Relaxed structures: CdMnS2

Biaxial strain was applied to CdMnS2 in the (100) plane. Positive strain is tensile. Indices refer to the conventional cell of the ordered crystal (Cm). On the cubic axes of the simpler crystal in which Mn and Cd aren't told apart, (100) is of the type {111}. The atoms and the rest of the lattice relaxed, so that the only stress is the imposed one.

CdMnS2 (Cm), -1% biaxial strain in the (100) plane, spin-polarized, relaxed in PBEsol (VASP):
{"group": "Cm", "cell": {"a": 6.878, "b": 3.968, "c": 6.84, "beta": 108.75}, "sites": [["Cd", "2a", 0.5, 0.5, 0.9934], ["Mn", "2a", 0.0044, 0.5, 0.5072], ["S", "2a", 0.3642, 0.5, 0.6053], ["S", "2a", 0.3814, 0, 0.1441]]}

CdMnS2 (Cm), -0.5% biaxial strain in the (100) plane, spin-polarized, relaxed in PBEsol (VASP):
{"group": "Cm", "cell": {"a": 6.853, "b": 3.988, "c": 6.874, "beta": 108.97}, "sites": [["Cd", "2a", 0.4978, 0.5, 0.9934], ["Mn", "2a", 0.0043, 0.5, 0.5066], ["S", "2a", 0.3662, 0.5, 0.6058], ["S", "2a", 0.3817, 0, 0.1442]]}

CdMnS2 (Cm), +0.5% biaxial strain in the (100) plane, spin-polarized, relaxed in PBEsol (VASP):
{"group": "Cm", "cell": {"a": 6.804, "b": 4.028, "c": 6.943, "beta": 109.4}, "sites": [["Cd", "2a", 0.4938, 0.5, 0.9932], ["Mn", "2a", 0.0035, 0.5, 0.5055], ["S", "2a", 0.37, 0.5, 0.607], ["S", "2a", 0.3827, 0, 0.1443]]}

CdMnS2 (Cm), +1% biaxial strain in the (100) plane, spin-polarized, relaxed in PBEsol (VASP):
{"group": "Cm", "cell": {"a": 6.778, "b": 4.048, "c": 6.978, "beta": 109.6}, "sites": [["Cd", "2a", 0.008, 0, 0.007], ["Mn", "2a", 0.497, 0, 0.4951], ["S", "2a", 0.1166, 0.5, 0.8556], ["S", "2a", 0.1283, 0, 0.3923]]}

CdMnS2 (Cm), +1% biaxial strain in the (100) plane, other dimensions held, spin-polarized, relaxed in PBEsol (VASP):
{"group": "Cm", "cell": {"a": 6.837, "b": 4.048, "c": 6.978, "beta": 109.38}, "sites": [["Cd", "2a", 0.494, 0.5, 0.9937], ["Mn", "2a", 0.0034, 0.5, 0.5049], ["S", "2a", 0.3701, 0.5, 0.6077], ["S", "2a", 0.3825, 0, 0.1438]]}
